Relaxed structures: MgSnS2

In MgSnS2 at 2 GPa, every Mg atom was replaced by Zn or Cd. Each began in the structure of MgSnS2, and the atoms and the lattice relaxed at 2 GPa within its symmetry.

ZnSnS2 (P4/nmm), at 2 GPa, relaxed in rVV10 (our DFT code):
{"group": "P4/nmm", "origin": 2, "cell": {"a": 4.859, "c": 7.82}, "sites": [["S", "2a", 0.25, 0.75, 0], ["S", "2b", 0.25, 0.75, 0.5], ["Sn", "2c", 0.25, 0.25, 0.1565], ["Zn", "2c", 0.25, 0.25, 0.5294]]}

ZnSnS2 (P4/nmm), at 2 GPa, relaxed in LDA (CP2K):
{"group": "P4/nmm", "origin": 2, "cell": {"a": 4.733, "c": 7.569}, "sites": [["S", "2a", 0.25, 0.75, 0], ["S", "2b", 0.25, 0.75, 0.5], ["Sn", "2c", 0.25, 0.25, 0.1561], ["Zn", "2c", 0.25, 0.25, 0.5186]]}

CdSnS2 (P4/nmm), at 2 GPa, relaxed in r2SCAN+rVV10 (our DFT code):
{"group": "P4/nmm", "origin": 2, "cell": {"a": 4.926, "c": 7.4}, "sites": [["Cd", "2c", 0.25, 0.25, 0.6121], ["S", "2a", 0.25, 0.75, 0], ["S", "2b", 0.25, 0.75, 0.5], ["Sn", "2c", 0.25, 0.25, 0.1584]]}

CdSnS2 (P4/nmm), at 2 GPa, relaxed in rVV10 (our DFT code):
{"group": "P4/nmm", "origin": 2, "cell": {"a": 4.999, "c": 7.48}, "sites": [["Cd", "2c", 0.25, 0.25, 0.6199], ["S", "2a", 0.25, 0.75, 0], ["S", "2b", 0.25, 0.75, 0.5], ["Sn", "2c", 0.25, 0.25, 0.1613]]}

CdSnS2 (P4/nmm), at 2 GPa, relaxed in LDA (CP2K):
{"group": "P4/nmm", "origin": 2, "cell": {"a": 4.832, "c": 7.036}, "sites": [["Cd", "2c", 0.25, 0.25, 0.6482], ["S", "2a", 0.25, 0.75, 0], ["S", "2b", 0.25, 0.75, 0.5], ["Sn", "2c", 0.25, 0.25, 0.1757]]}
